Relaxed structures: LiIrPb2O6

In LiIrPb2O6, every Pb atom was replaced by Si, Ge or Sn. Each began in the structure of LiIrPb2O6, and the atoms and the lattice relaxed within its symmetry.

LiIrPb2O6 (R3), relaxed in vdW-DF3-opt1 (Quantum ESPRESSO):
{"group": "R3", "cell": {"a": 5.635, "c": 13.369}, "sites": [["Ir", "3a", 0, 0, 0.4787], ["Li", "3a", 0, 0, 0.9865], ["O", "9b", 0.0169, 0.4309, 0.2235], ["O", "9b", 0.1005, 0.7388, 0.0605], ["Pb", "3a", 0, 0, 0.2391], ["Pb", "3a", 0, 0, 0.7473]]}

LiIrPb2O6 (R3), relaxed in HSE06 (our DFT code):
{"group": "R3", "cell": {"a": 5.463, "c": 14.346}, "sites": [["Ir", "3a", 0, 0, 0.473], ["Li", "3a", 0, 0, 0.0016], ["O", "9b", 0.0423, 0.3335, 0.5449], ["O", "9b", 0.0577, 0.6835, 0.0526], ["Pb", "3a", 0, 0, 0.2624], ["Pb", "3a", 0, 0, 0.7743]]}

LiIrPb2O6 (R3), relaxed in HISS (our DFT code):
{"group": "R3", "cell": {"a": 5.39, "c": 14.22}, "sites": [["Ir", "3a", 0, 0, 0.4742], ["Li", "3a", 0, 0, 0.9981], ["O", "9b", 0.0345, 0.3445, 0.5453], ["O", "9b", 0.048, 0.6735, 0.0509], ["Pb", "3a", 0, 0, 0.2668], ["Pb", "3a", 0, 0, 0.7759]]}

LiIrSi2O6 (R3), relaxed in PBEsol (our DFT code):
{"group": "R3", "cell": {"a": 4.852, "c": 12.6}, "sites": [["Ir", "3a", 0, 0, 0.4805], ["Li", "3a", 0, 0, 0.998], ["O", "9b", 0.0002, 0.6138, 0.0437], ["O", "9b", 0.0078, 0.3955, 0.544], ["Si", "3a", 0, 0, 0.2765], ["Si", "3a", 0, 0, 0.7856]]}

LiIrSi2O6 (R3), relaxed in vdW-DF3-opt1 (Quantum ESPRESSO):
{"group": "R3", "cell": {"a": 4.864, "c": 12.618}, "sites": [["Ir", "3a", 0, 0, 0.4809], ["Li", "3a", 0, 0, 0.9979], ["O", "9b", 0.0003, 0.6149, 0.0437], ["O", "9b", 0.0083, 0.396, 0.5441], ["Si", "3a", 0, 0, 0.2761], ["Si", "3a", 0, 0, 0.7852]]}

LiIrSi2O6 (R3), relaxed in HISS (our DFT code):
{"group": "R3", "cell": {"a": 4.81, "c": 12.558}, "sites": [["Ir", "3a", 0, 0, 0.5188], ["Li", "3a", 0, 0, 0.0028], ["O", "9b", 0.058, 0.7233, 0.2891], ["O", "9b", 0.064, 0.3395, 0.7895], ["Si", "3a", 0, 0, 0.2149], ["Si", "3a", 0, 0, 0.7241]]}

LiIrGe2O6 (R3), relaxed in PBEsol (our DFT code):
{"group": "R3", "cell": {"a": 5.036, "c": 13.241}, "sites": [["Ge", "3a", 0, 0, 0.273], ["Ge", "3a", 0, 0, 0.782], ["Ir", "3a", 0, 0, 0.4779], ["Li", "3a", 0, 0, 0.9941], ["O", "9b", 0.0165, 0.637, 0.0467], ["O", "9b", 0.0185, 0.3749, 0.5455]]}

LiIrGe2O6 (R3), relaxed in vdW-DF3-opt1 (Quantum ESPRESSO):
{"group": "R3", "cell": {"a": 5.046, "c": 13.239}, "sites": [["Ge", "3a", 0, 0, 0.2192], ["Ge", "3a", 0, 0, 0.728], ["Ir", "3a", 0, 0, 0.5217], ["Li", "3a", 0, 0, 0.0065], ["O", "9b", 0.0417, 0.3527, 0.7874], ["O", "9b", 0.0442, 0.6945, 0.2864]]}

LiIrGe2O6 (R3), relaxed in HSE06 (our DFT code):
{"group": "R3", "cell": {"a": 5.001, "c": 13.199}, "sites": [["Ge", "3a", 0, 0, 0.2744], ["Ge", "3a", 0, 0, 0.7831], ["Ir", "3a", 0, 0, 0.4783], ["Li", "3a", 0, 0, 0.9946], ["O", "9b", 0.014, 0.631, 0.0462], ["O", "9b", 0.0146, 0.3796, 0.5449]]}

LiIrGe2O6 (R3), relaxed in HISS (our DFT code):
{"group": "R3", "cell": {"a": 4.972, "c": 13.113}, "sites": [["Ge", "3a", 0, 0, 0.2747], ["Ge", "3a", 0, 0, 0.7832], ["Ir", "3a", 0, 0, 0.4789], ["Li", "3a", 0, 0, 0.9946], ["O", "9b", 0.0131, 0.3815, 0.5445], ["O", "9b", 0.0132, 0.6281, 0.0462]]}

LiIrSn2O6 (R3), relaxed in PBEsol (our DFT code) (doubtful: two programs disagree under PBEsol):
{"group": "R3", "cell": {"a": 5.288, "c": 14.04}, "sites": [["Ir", "3a", 0, 0, 0.4741], ["Li", "3a", 0, 0, 0.9976], ["O", "9b", 0.0046, 0.7071, 0.3814], ["O", "9b", 0.0305, 0.3538, 0.5451], ["Sn", "3a", 0, 0, 0.2719], ["Sn", "3a", 0, 0, 0.7808]]}

LiIrSn2O6 (R3), relaxed in vdW-DF3-opt1 (Quantum ESPRESSO):
{"group": "R3", "cell": {"a": 5.316, "c": 14.01}, "sites": [["Ir", "3a", 0, 0, 0.5253], ["Li", "3a", 0, 0, 0.0037], ["O", "9b", 0.0136, 0.3132, 0.1208], ["O", "9b", 0.0383, 0.6669, 0.2849], ["Sn", "3a", 0, 0, 0.2209], ["Sn", "3a", 0, 0, 0.7294]]}

LiIrSn2O6 (R3), relaxed in HSE06 (our DFT code):
{"group": "R3", "cell": {"a": 5.248, "c": 14.108}, "sites": [["Ir", "3a", 0, 0, 0.4738], ["Li", "3a", 0, 0, 0], ["O", "9b", 0.0015, 0.3106, 0.877], ["O", "9b", 0.0127, 0.7099, 0.3806], ["Sn", "3a", 0, 0, 0.2743], ["Sn", "3a", 0, 0, 0.783]]}

LiIrSn2O6 (R3), relaxed in HISS (our DFT code):
{"group": "R3", "cell": {"a": 5.217, "c": 14.043}, "sites": [["Ir", "3a", 0, 0, 0.4742], ["Li", "3a", 0, 0, 0.9997], ["O", "9b", 0.0056, 0.3131, 0.8766], ["O", "9b", 0.0157, 0.7118, 0.3805], ["Sn", "3a", 0, 0, 0.275], ["Sn", "3a", 0, 0, 0.7834]]}

LiIrSn2O6 (R3), held on the lattice of LiIrPb2O6, relaxed in r2SCAN (our DFT code):
{"group": "R3", "cell": {"a": 5.582, "c": 13.98}, "sites": [["Ir", "3a", 0, 0, 0.4736], ["Li", "3a", 0, 0, 0.0127], ["O", "9b", 0.007, 0.3196, 0.8727], ["O", "9b", 0.024, 0.7257, 0.3818], ["Sn", "3a", 0, 0, 0.2708], ["Sn", "3a", 0, 0, 0.7831]]}

LiIrSn2O6 (R3), held on the lattice of LiIrPb2O6, relaxed in PBEsol (our DFT code):
{"group": "R3", "cell": {"a": 5.595, "c": 13.831}, "sites": [["Ir", "3a", 0, 0, 0.4733], ["Li", "3a", 0, 0, 0.0118], ["O", "9b", 0.0139, 0.7223, 0.3828], ["O", "9b", 0.0197, 0.3433, 0.5405], ["Sn", "3a", 0, 0, 0.2676], ["Sn", "3a", 0, 0, 0.781]]}

LiIrSn2O6 (R3), held on the lattice of LiIrPb2O6, relaxed in vdW-DF3-opt1 (Quantum ESPRESSO):
{"group": "R3", "cell": {"a": 5.635, "c": 13.375}, "sites": [["Ir", "3a", 0, 0, 0.4758], ["Li", "3a", 0, 0, 0.0054], ["O", "9b", 0.0054, 0.7159, 0.3832], ["O", "9b", 0.026, 0.3444, 0.5438], ["Sn", "3a", 0, 0, 0.2648], ["Sn", "3a", 0, 0, 0.7766]]}

LiIrSn2O6 (R3), held on the lattice of LiIrPb2O6, relaxed in HSE06 (our DFT code):
{"group": "R3", "cell": {"a": 5.463, "c": 14.346}, "sites": [["Ir", "3a", 0, 0, 0.4713], ["Li", "3a", 0, 0, 0.02], ["O", "9b", 0.0098, 0.3533, 0.5374], ["O", "9b", 0.0268, 0.7258, 0.3809], ["Sn", "3a", 0, 0, 0.2721], ["Sn", "3a", 0, 0, 0.7851]]}

LiIrSn2O6 (R3), held on the lattice of LiIrPb2O6, relaxed in HISS (our DFT code):
{"group": "R3", "cell": {"a": 5.393, "c": 14.219}, "sites": [["Ir", "3a", 0, 0, 0.4726], ["Li", "3a", 0, 0, 0.014], ["O", "9b", 0.0106, 0.3568, 0.5387], ["O", "9b", 0.0285, 0.7255, 0.3809], ["Sn", "3a", 0, 0, 0.2731], ["Sn", "3a", 0, 0, 0.785]]}
